Relaxed structures: AlB3P3As

In AlB3P3As, one As atom in 8 was replaced by Si, Se or Te. All runs used one cell of 64 atoms, in which the atoms and the lattice relaxed.

AlB3P3As (Pm), relaxed in r2SCAN+D3(BJ)-ATM:
{"group": "Pm", "cell": {"a": 5.663, "b": 3.371, "c": 5.943, "beta": 90.3}, "sites": [["Al", "1b", 0.4895, 0.5, 0.326], ["As", "1b", 0.6374, 0.5, 0.6916], ["B", "1a", 0.498, 0, 0.8415], ["B", "1a", 0.9939, 0, 0.1594], ["B", "1b", 0.0115, 0.5, 0.6769], ["P", "1a", 0.1368, 0, 0.8374], ["P", "1a", 0.6464, 0, 0.1322], ["P", "1b", 0.0865, 0.5, 0.3351]]}

Si substituting for As in AlB3P3As (Pm), 1 in 8, relaxed in r2SCAN:
64
Lattice="5.6673 6.7224 5.9538 -5.6673 6.7224 -5.9538 -5.6984 -6.7224 5.9835" pbc="T T T"
P -5.181 5.043 -3.958
B -5.611 5.045 -1.916
As -2.053 5.054 -1.831
Si -2.026 8.403 -1.776
P -4.902 3.361 -0.96
P -4.894 6.726 -0.961
B -2.852 3.362 -0.936
B -2.858 6.741 -0.944
P -7.702 0.023 0.798
P -2.006 0 0.784
P -7.702 3.339 0.798
P -2.006 3.361 0.784
P -2.005 6.722 0.774
P -2.005 10.084 0.774
B -0.037 0.003 0.942
B -0.037 3.358 0.942
B -0.037 6.72 0.94
B -0.037 10.085 0.94
B -5.731 0.007 0.959
B -5.731 3.355 0.959
Al -8.589 -1.663 1.978
P -5.201 -1.677 2.008
Al -2.912 -1.686 1.965
P -5.207 1.681 2.023
Al -2.925 1.681 1.966
P 0.495 1.681 1.988
P -5.201 5.038 2.008
Al -2.912 5.047 1.965
P 0.486 5.041 1.995
Al -2.909 8.403 1.957
P 0.484 8.403 1.994
Al -8.571 1.681 2.059
B 0.052 1.681 4.031
B 0.056 5.038 4.038
B 0.057 8.403 4.035
B -5.628 -1.676 4.052
As -2.064 -1.676 4.134
B -5.656 1.681 4.076
As -2.067 1.681 4.135
B -5.628 5.037 4.052
As -2.064 5.037 4.134
As 3.615 5.03 4.123
As -2.066 8.403 4.127
As 3.618 8.403 4.116
P -4.916 -3.359 5.004
B -2.868 -3.36 5.028
P -4.914 0.009 5.007
B -2.87 -0.002 5.041
B 2.809 3.343 5.01
P -4.914 3.352 5.007
B -2.87 3.364 5.041
P 0.773 3.358 4.992
P -4.916 6.72 5.004
B -2.868 6.722 5.028
P 0.765 6.722 4.994
B 2.815 6.721 5.018
P -2.023 -0.006 6.762
P -2.023 3.367 6.762
B -0.055 -0.001 6.91
B -0.055 3.362 6.91
Al -2.922 -1.698 7.932
Al -2.928 1.681 7.929
P 0.47 1.681 7.962
B 0.041 1.681 10.003

Si substituting for As in AlB3P3As (Pm), 1 in 8, relaxed in PBEsol:
64
Lattice="5.649 6.6841 5.9306 -5.649 6.6841 -5.9306 -5.6745 -6.6841 5.9551" pbc="T T T"
P -5.179 5.013 -3.941
B -5.587 5.016 -1.909
As -2.041 5.024 -1.82
Si -2.008 8.355 -1.748
P -4.882 3.342 -0.956
P -4.874 6.688 -0.96
B -2.848 3.343 -0.936
B -2.856 6.698 -0.944
P -7.668 0.029 0.781
P -1.99 0 0.772
P -7.668 3.313 0.781
P -1.99 3.342 0.772
P -1.99 6.683 0.759
P -1.99 10.028 0.759
B -0.029 0.003 0.936
B -0.029 3.339 0.936
B -0.03 6.683 0.934
B -0.03 10.028 0.934
B -5.705 0.007 0.951
B -5.705 3.335 0.951
Al -2.904 8.355 1.946
Al -8.563 -1.651 1.965
P -5.196 -1.667 2
Al -2.907 -1.676 1.959
P -5.205 1.671 2.018
Al -2.922 1.671 1.957
P 0.482 1.671 1.982
P -5.196 5.009 2
Al -2.907 5.018 1.959
P 0.47 5.013 1.99
P 0.467 8.355 1.989
Al -8.54 1.671 2.064
B -5.6 -1.666 4.032
B 0.058 1.671 4.013
B -5.6 5.008 4.032
B 0.062 5.01 4.022
B 0.063 8.355 4.019
As -2.048 -1.667 4.122
B -5.62 1.671 4.056
As -2.052 1.671 4.121
As -2.048 5.009 4.122
As 3.608 5.002 4.111
As -2.051 8.355 4.11
As 3.611 8.355 4.106
P -4.893 -3.34 4.98
B -2.862 -3.342 5
P -4.889 0.009 4.983
B -2.861 -0.002 5.015
P -4.889 3.333 4.983
B -2.861 3.344 5.015
P 0.775 3.338 4.97
B 2.793 3.329 4.986
P -4.893 6.682 4.98
B -2.862 6.685 5
P 0.767 6.684 4.974
B 2.801 6.683 4.994
P -2.005 -0.006 6.724
P -2.005 3.349 6.724
B -0.046 -0.001 6.878
B -0.046 3.343 6.878
Al -2.914 -1.691 7.896
Al -2.921 1.671 7.896
P 0.457 1.671 7.93
B 0.05 1.671 9.96

Si substituting for As in AlB3P3As (Pm), 1 in 8, relaxed in r2SCAN+D3(BJ)-ATM:
64
Lattice="5.6519 6.6982 5.9352 -5.6519 6.6982 -5.9352 -5.6819 -6.6982 5.9639" pbc="T T T"
P -5.168 5.025 -3.945
B -5.595 5.027 -1.91
As -2.046 5.035 -1.826
Si -2.019 8.373 -1.768
P -4.888 3.349 -0.957
P -4.88 6.702 -0.959
B -2.846 3.35 -0.934
B -2.852 6.716 -0.942
P -7.68 0.023 0.793
P -1.999 0 0.781
P -7.68 3.326 0.793
P -1.999 3.349 0.781
P -1.998 6.698 0.77
P -1.998 10.048 0.77
B -0.035 0.003 0.939
B -0.035 3.346 0.939
B -0.035 6.696 0.937
B -0.035 10.049 0.937
B -5.713 0.007 0.956
B -5.713 3.343 0.956
Al -8.567 -1.657 1.971
P -5.187 -1.671 2.002
Al -2.905 -1.68 1.959
P -5.194 1.675 2.017
Al -2.918 1.675 1.96
P 0.493 1.675 1.983
P -5.187 5.02 2.002
Al -2.905 5.029 1.959
P 0.484 5.023 1.99
Al -2.902 8.373 1.951
P 0.482 8.373 1.989
Al -8.547 1.675 2.054
B -5.611 -1.67 4.039
B 0.053 1.675 4.018
B -5.611 5.019 4.039
B 0.057 5.02 4.025
B 0.057 8.373 4.022
As -2.057 -1.67 4.121
B -5.637 1.675 4.062
As -2.06 1.675 4.122
As -2.057 5.019 4.121
As 3.606 5.012 4.109
As -2.059 8.373 4.113
As 3.609 8.373 4.103
P -4.902 -3.347 4.988
B -2.861 -3.348 5.01
P -4.899 0.009 4.99
B -2.862 -0.002 5.023
P -4.899 3.34 4.99
P 0.772 3.346 4.977
B 2.8 3.332 4.993
B -2.862 3.351 5.023
P -4.902 6.696 4.988
B -2.861 6.698 5.01
P 0.763 6.698 4.979
B 2.806 6.697 5.001
P -2.016 -0.006 6.739
P -2.016 3.355 6.739
B -0.053 -0.001 6.888
B -0.053 3.35 6.888
Al -2.915 -1.692 7.906
Al -2.92 1.675 7.904
P 0.468 1.675 7.937
B 0.042 1.675 9.971

Se substituting for As in AlB3P3As (Pm), 1 in 8, relaxed in r2SCAN:
64
Lattice="5.6537 6.7625 5.9571 -5.6537 6.7625 -5.9571 -5.6957 -6.7625 5.9974" pbc="T T T"
P -5.177 5.07 -3.96
B -5.603 5.066 -1.909
Se -2.06 8.453 -1.856
As -2.047 5.063 -1.844
P -4.896 3.381 -0.949
B -2.849 3.379 -0.929
B -2.869 6.712 -0.912
P -4.908 6.755 -0.945
P -7.673 -0.013 0.827
P -2.008 -0.004 0.797
P -7.673 3.395 0.827
P -2.008 3.386 0.797
P -2.008 6.774 0.793
P -2.008 10.133 0.793
B -0.035 -0.003 0.946
B -0.035 3.384 0.946
B -0.035 6.764 0.942
B -0.035 10.142 0.942
B -5.702 -0.007 0.964
B -5.702 3.389 0.964
Al -8.596 1.691 1.925
Al -8.586 -1.703 1.975
P -5.191 -1.695 2.02
Al -2.904 -1.694 1.956
P -5.189 1.691 2.006
Al -2.892 1.691 1.958
P 0.476 1.691 2.007
P -5.191 5.076 2.02
Al -2.904 5.076 1.956
P 0.477 5.074 1.998
Al -2.913 8.453 1.97
P 0.478 8.453 1.998
B -5.55 1.691 4.041
B 0.051 5.078 4.048
B -5.618 -1.694 4.069
As -2.075 -1.7 4.142
As -2.07 1.691 4.14
B 0.057 1.691 4.054
B -5.618 5.075 4.069
As -2.075 5.081 4.142
As 3.606 5.081 4.113
B 0.052 8.453 4.052
As 3.601 8.453 4.122
As -2.073 8.453 4.151
P -4.917 -3.383 5.034
P -4.914 -0.01 5.028
B -2.862 -0.001 5.036
P -4.914 3.391 5.028
B -2.862 3.382 5.036
P 0.746 3.389 5.012
B 2.784 3.431 5.045
P -4.917 6.765 5.034
P 0.758 6.763 5.008
B 2.804 6.764 5.028
B -2.869 -3.385 5.054
B -2.869 6.767 5.054
P -2.031 0.004 6.769
P -2.031 3.378 6.769
B -0.059 0.002 6.927
B -0.059 3.379 6.927
Al -2.932 -1.679 7.932
Al -2.926 1.691 7.935
P 0.455 1.691 7.98
B 0.031 1.691 10.033

Se substituting for As in AlB3P3As (Pm), 1 in 8, relaxed in PBEsol:
64
Lattice="5.6341 6.7241 5.9284 -5.6341 6.7241 -5.9284 -5.6718 -6.7241 5.9646" pbc="T T T"
P -5.174 5.042 -3.935
B -5.577 5.038 -1.9
As -2.032 5.036 -1.831
Se -2.049 8.405 -1.847
P -4.872 3.362 -0.947
B -2.843 3.362 -0.929
P -4.884 6.718 -0.943
B -2.857 6.686 -0.917
P -7.633 -0.018 0.815
P -1.993 -0.005 0.785
P -7.633 3.38 0.815
P -1.993 3.367 0.785
P -1.991 6.738 0.779
P -1.991 10.072 0.779
B -0.031 -0.002 0.944
B -0.031 3.364 0.944
B -0.029 6.725 0.94
B -0.029 10.085 0.94
B -5.674 -0.007 0.959
B -5.674 3.369 0.959
Al -2.9 -1.688 1.944
Al -8.574 1.681 1.905
Al -2.891 1.681 1.947
Al -2.9 5.05 1.944
Al -8.561 -1.697 1.964
P -5.185 -1.685 2.013
P -5.186 1.681 1.998
P 0.457 1.681 2.003
P -5.185 5.047 2.013
P 0.46 5.044 1.993
Al -2.908 8.405 1.964
P 0.463 8.405 1.994
B -5.59 -1.685 4.048
B -5.538 1.681 4.021
B 0.061 1.681 4.036
B -5.59 5.047 4.048
B 0.057 5.048 4.029
B 0.059 8.405 4.032
As -2.06 -1.691 4.124
As -2.056 1.681 4.121
As -2.06 5.053 4.124
As 3.602 5.05 4.097
As -2.056 8.405 4.137
As 3.596 8.405 4.108
P -4.892 -3.365 5.007
B -2.86 -3.366 5.026
P -4.891 -0.01 5
B -2.857 0 5.003
P -4.891 3.372 5
B -2.857 3.362 5.003
P 0.75 3.368 4.986
B 2.777 3.4 5.011
P -4.892 6.727 5.007
B -2.86 6.728 5.026
P 0.762 6.724 4.981
B 2.791 6.724 5
P -2.013 0.005 6.723
P -2.013 3.357 6.723
B -0.051 0.002 6.892
B -0.051 3.36 6.892
Al -2.927 -1.665 7.892
Al -2.919 1.681 7.895
P 0.44 1.681 7.944
B 0.04 1.681 9.983

Se substituting for As in AlB3P3As (Pm), 1 in 8, relaxed in r2SCAN+D3(BJ)-ATM:
64
Lattice="5.6376 6.7383 5.9368 -5.6376 6.7383 -5.9368 -5.6786 -6.7383 5.9761" pbc="T T T"
P -5.163 5.052 -3.945
B -5.586 5.048 -1.903
Se -2.054 8.423 -1.85
As -2.04 5.045 -1.839
P -4.881 3.369 -0.947
B -2.842 3.368 -0.927
P -4.893 6.731 -0.943
B -2.861 6.691 -0.911
P -7.649 -0.014 0.824
P -2.001 -0.005 0.794
P -7.649 3.383 0.824
P -2.001 3.374 0.794
P -2.001 6.75 0.79
P -2.001 10.096 0.79
B -0.034 -0.003 0.944
B -0.034 3.372 0.944
B -0.033 6.74 0.939
B -0.033 10.106 0.939
B -5.684 -0.007 0.961
B -5.684 3.376 0.961
Al -2.897 -1.689 1.95
Al -8.573 1.685 1.918
Al -2.897 5.058 1.95
Al -8.562 -1.697 1.968
P -5.177 -1.689 2.014
P -5.175 1.685 1.999
Al -2.886 1.685 1.951
P 0.473 1.685 2.002
P -5.177 5.058 2.014
P 0.474 5.055 1.992
Al -2.906 8.423 1.965
P 0.476 8.423 1.993
B -5.536 1.685 4.026
B 0.057 1.685 4.04
B 0.051 5.06 4.034
B 0.053 8.423 4.038
B -5.601 -1.688 4.054
As -2.068 -1.694 4.127
As -2.063 1.685 4.125
B -5.601 5.057 4.054
As -2.068 5.063 4.127
As 3.597 5.062 4.098
As -2.065 8.423 4.136
As 3.592 8.423 4.108
P -4.902 -3.371 5.016
B -2.861 -3.373 5.035
P -4.899 -0.01 5.01
B -2.855 -0.001 5.017
P -4.899 3.379 5.01
B -2.855 3.37 5.017
P 0.744 3.376 4.994
B 2.776 3.417 5.026
P -4.902 6.741 5.016
B -2.861 6.742 5.035
P 0.757 6.738 4.99
B 2.795 6.74 5.009
P -2.024 0.004 6.745
P -2.024 3.365 6.745
B -0.057 0.002 6.904
B -0.057 3.367 6.904
Al -2.925 -1.672 7.905
Al -2.919 1.685 7.908
P 0.453 1.685 7.953
B 0.032 1.685 9.998

Te substituting for As in AlB3P3As (Pm), 1 in 8, relaxed in r2SCAN:
64
Lattice="5.6692 6.7809 5.9761 -5.6692 6.7809 -5.9761 -5.7116 -6.7809 6.0168" pbc="T T T"
P -5.189 5.088 -3.972
B -5.625 5.075 -1.912
Te -2.07 8.476 -1.897
As -2.06 5.051 -1.839
P -4.909 3.386 -0.956
B -2.858 3.371 -0.939
B -2.909 6.657 -0.867
P -4.937 6.755 -0.928
P -7.683 -0.033 0.802
P -2.017 -0.004 0.79
P -7.683 3.423 0.802
P -2.017 3.394 0.79
P -2.015 6.772 0.826
P -2.015 10.18 0.826
B -0.045 -0.007 0.94
B -0.045 3.398 0.94
B -0.031 6.78 0.947
B -0.031 10.172 0.947
B -5.71 -0.004 0.962
B -5.71 3.394 0.962
Al -8.684 1.695 1.766
Al -8.61 -1.695 1.99
P -5.209 -1.695 2.03
Al -2.917 -1.678 1.972
P -5.169 1.695 1.997
Al -2.874 1.695 1.967
P 0.447 1.695 2.006
P -5.209 5.086 2.03
Al -2.917 5.069 1.972
P 0.48 5.084 2.004
Al -2.921 8.476 1.971
P 0.479 8.476 2.005
B -5.633 -1.696 4.087
B -5.486 1.695 4.057
B 0.062 1.695 4.086
B -5.633 5.086 4.086
B 0.044 5.096 4.065
As 3.61 5.12 4.137
B 0.05 8.476 4.063
As 3.611 8.476 4.131
As -2.079 -1.693 4.15
As -2.071 1.695 4.17
As -2.079 5.084 4.15
As -2.079 8.476 4.154
P -4.929 -3.39 5.047
P 0.732 3.417 5.048
P -4.929 6.781 5.047
P 0.76 6.785 5.02
B 2.811 6.8 5.037
B -2.872 -3.384 5.05
P -4.903 -0.013 5.052
B -2.856 -0.008 5.07
P -4.903 3.403 5.052
B -2.856 3.398 5.07
B 2.76 3.514 5.109
B -2.872 6.774 5.05
P -2.04 -0.002 6.809
P -2.04 3.392 6.809
B -0.068 -0.005 6.959
B -0.068 3.395 6.959
Al -2.941 -1.696 7.966
Al -2.937 1.695 7.963
P 0.457 1.695 8.005
B 0.032 1.695 10.062

Te substituting for As in AlB3P3As (Pm), 1 in 8, relaxed in PBEsol:
64
Lattice="5.6496 6.741 5.9462 -5.6496 6.741 -5.9462 -5.6895 -6.741 5.9844" pbc="T T T"
P -5.187 5.058 -3.946
B -5.601 5.046 -1.902
Te -2.062 8.426 -1.899
As -2.044 5.022 -1.825
P -4.886 3.367 -0.953
B -2.853 3.352 -0.939
B -2.901 6.624 -0.869
P -4.916 6.716 -0.924
P -7.642 -0.038 0.79
P -2.001 -0.005 0.776
P -7.642 3.408 0.79
P -2.001 3.375 0.776
P -1.997 6.737 0.812
P -1.997 10.116 0.812
B -0.04 -0.007 0.939
B -0.04 3.377 0.939
B -0.026 6.741 0.943
B -0.026 10.111 0.943
B -5.681 -0.003 0.958
B -5.681 3.374 0.958
Al -8.669 1.685 1.736
Al -8.587 -1.684 1.982
P -5.204 -1.686 2.025
Al -2.914 -1.671 1.959
P -5.162 1.685 1.99
Al -2.867 1.685 1.959
P 0.424 1.685 2.007
Al -2.914 5.042 1.959
P -5.204 5.056 2.025
P 0.462 5.054 2
Al -2.919 8.426 1.963
P 0.462 8.426 2
B -5.466 1.685 4.035
B 0.049 5.066 4.044
B 0.055 8.426 4.043
B -5.607 -1.686 4.067
As -2.065 -1.684 4.131
B 0.067 1.685 4.069
B -5.607 5.056 4.067
As -2.065 5.054 4.131
As 3.606 5.089 4.121
As -2.064 8.426 4.14
As 3.607 8.426 4.114
As -2.057 1.685 4.156
P -4.905 -3.371 5.022
B -2.864 -3.364 5.022
P -4.881 -0.013 5.024
B -2.851 -0.008 5.04
P -4.881 3.383 5.024
B -2.851 3.379 5.04
P 0.734 3.395 5.022
P -4.905 6.742 5.022
B -2.864 6.735 5.022
P 0.764 6.745 4.993
B 2.797 6.76 5.007
B 2.749 3.487 5.077
P -2.024 -0.003 6.766
P -2.024 3.374 6.766
B -0.063 -0.005 6.925
B -0.063 3.375 6.925
Al -2.937 -1.686 7.928
Al -2.933 1.685 7.921
P 0.44 1.685 7.969
B 0.04 1.685 10.013

Te substituting for As in AlB3P3As (Pm), 1 in 8, relaxed in r2SCAN+D3(BJ)-ATM:
64
Lattice="5.6529 6.7552 5.958 -5.6529 6.7552 -5.958 -5.6943 -6.7552 5.9978" pbc="T T T"
P -5.176 5.069 -3.959
B -5.609 5.056 -1.906
Te -2.064 8.444 -1.894
As -2.052 5.033 -1.834
P -4.894 3.374 -0.954
B -2.851 3.359 -0.937
B -2.902 6.634 -0.866
P -4.923 6.73 -0.926
P -7.659 -0.034 0.798
P -2.01 -0.004 0.786
P -7.659 3.411 0.798
P -2.01 3.382 0.786
P -2.007 6.747 0.822
P -2.007 10.141 0.822
B -0.043 -0.007 0.938
B -0.043 3.385 0.938
B -0.03 6.755 0.944
B -0.03 10.133 0.944
B -5.691 -0.004 0.959
B -5.691 3.381 0.959
Al -8.661 1.689 1.758
Al -8.586 -1.688 1.984
P -5.194 -1.689 2.025
Al -2.91 -1.672 1.966
P -5.155 1.689 1.991
Al -2.866 1.689 1.962
P 0.444 1.689 2.003
Al -2.91 5.05 1.966
P -5.194 5.066 2.025
P 0.477 5.064 1.999
Al -2.914 8.444 1.966
P 0.476 8.444 2
B -5.47 1.689 4.044
B -5.616 -1.689 4.073
As -2.072 -1.687 4.137
B 0.062 1.689 4.074
B -5.616 5.067 4.073
As -2.072 5.064 4.137
B 0.044 5.076 4.052
As 3.6 5.1 4.124
As -2.072 8.444 4.141
B 0.05 8.444 4.05
As 3.602 8.444 4.118
As -2.064 1.689 4.157
P -4.914 -3.378 5.031
B -2.864 -3.371 5.033
P -4.888 -0.013 5.036
P -4.888 3.39 5.036
P 0.73 3.403 5.032
B -2.864 6.749 5.033
P -4.914 6.755 5.031
P 0.759 6.759 5.004
B 2.802 6.774 5.021
B -2.849 -0.008 5.054
B -2.849 3.385 5.054
B 2.751 3.499 5.092
P -2.033 -0.002 6.787
P -2.033 3.38 6.787
B -0.066 -0.005 6.938
B -0.066 3.383 6.938
Al -2.933 -1.69 7.942
Al -2.93 1.689 7.939
P 0.454 1.689 7.982
B 0.033 1.689 10.032
